Cu5Au4Zn3 (P321)

Cu5Au4Zn3 was derived from Cu3Zn (P-6m2) by replacing 44.4% of the Cu by Au in an ordered pattern.

PBE: plane-wave DFT (Quantum ESPRESSO), gave the structure
PET-OMAD-S: machine-learned potential, relaxed for itself

Computing times, on virtual CPUs of a shared server
Method | k-points | One run
PBE (Quantum ESPRESSO) | 8×8×4 | 5.2 min on 8 CPUs
TPSS (VASP) | 8×8×4 | not given
PET-OMAD-S | n/a | under 1 s on 1 CPU
One run is the wall time to compute the 12-atom cell from scratch, at fixed geometry with those k-points, plus any analysis of its bands, orbitals and charges, which differs between methods.

The density of states is a broadened average over interpolated bands, and can be 20% or more from the value at the Fermi level itself.

Property | Method and value
Formation energy (eV/atom) | PBE gives −0.056, PET-OMAD-S gives −0.062
Volume per atom (Å³) | PBE gives 14.71, PET-OMAD-S gives 14.00
Bulk modulus (GPa) | PET-OMAD-S gives 150
Density of states within 0.4 eV of E_F (states/eV per atom) | PBE gives 0.30

It has no band gap in PBE.

At 0 K, PET-OMAD-S finds no imaginary vibration in a supercell of 48 atoms. Its PBE energy of mixing from Cu3Zn and Au3Zn in the P-6m2 structure is −4 meV/atom.

The crystal is trigonal (P321). Its primitive cell in POSCAR format:
Cu5Au4Zn3
1.0
4.1994 2.4245 0
4.1994 -2.4245 0
0 0 -8.67
Cu Au Zn
5 4 3
Direct
0.3333 0.0109 0.5
0.6775 0.3225 0.5
0.9891 0.6667 0.5
0 0.3333 0.7437
0.6667 0 0.2563
0.3333 0.6667 0.7461
0.6667 0 0.748
0.3333 0.6667 0.2539
0 0.3333 0.252
0.3333 0.0075 0
0.6742 0.3258 0
0.9925 0.6667 0